Computed properties of Cd5SnS5Se (Pm)

Cd5SnS5Se was derived from Pb5SnS5Se (Pm; itself made from PbS by substitution) by replacing Pb by Cd.

PBEsol: plane-wave DFT (GPAW), gave the structure
PET-OMat-S: machine-learned potential, relaxed for itself

Computing times, on virtual CPUs of a shared Intel Xeon server
Method | k-points | One run
PBEsol (GPAW) | 4×8×3 | 3.3 min on 4 CPUs
HSE06 (VASP) | 3×4×2 | not given
PET-OMat-S | n/a | under 1 s on 1 CPU
One run is the wall time to compute the 12-atom cell from scratch, at fixed geometry with those k-points, plus any analysis of its bands, orbitals and charges, which differs between methods.

The formation energy's elemental references include the S8 molecule. The density of states is a broadened average over interpolated bands, and can be 20% or more from the value at the Fermi level itself.

The crystal is monoclinic, Pm (No. 6), with a = 6.700 Å, b = 3.885 Å, c = 9.487 Å, β = 90.2°. Its sites are S 1a (0.664, 0, 0.834), 1b (0.506, 1/2, 0.502), 1a (0.344, 0, 0.158), 1b (0.168, 1/2, 0.836), 1b (0.827, 1/2, 0.159); Se 1a (0.992, 0, 0.508); Sn 1b (0.172, 1/2, 0.329); Cd 1a (0.000, 0, 0.998), 1b (0.825, 1/2, 0.680), 1a (0.662, 0, 0.330), 1b (0.500, 1/2, 0.996), 1a (0.340, 0, 0.671).

Property | PBEsol | PET-OMat-S
Formation energy (eV/atom) | −0.529 | −0.483
Volume per atom (Å³) | 20.58 | 21.97
Bulk modulus (GPa) | n/a | 60
Density of states within 0.4 eV of E_F (states/eV per atom) | 0.11 | n/a

It has no band gap in PBEsol.

At 0 K, PET-OMat-S finds no imaginary vibration in a supercell of 48 atoms.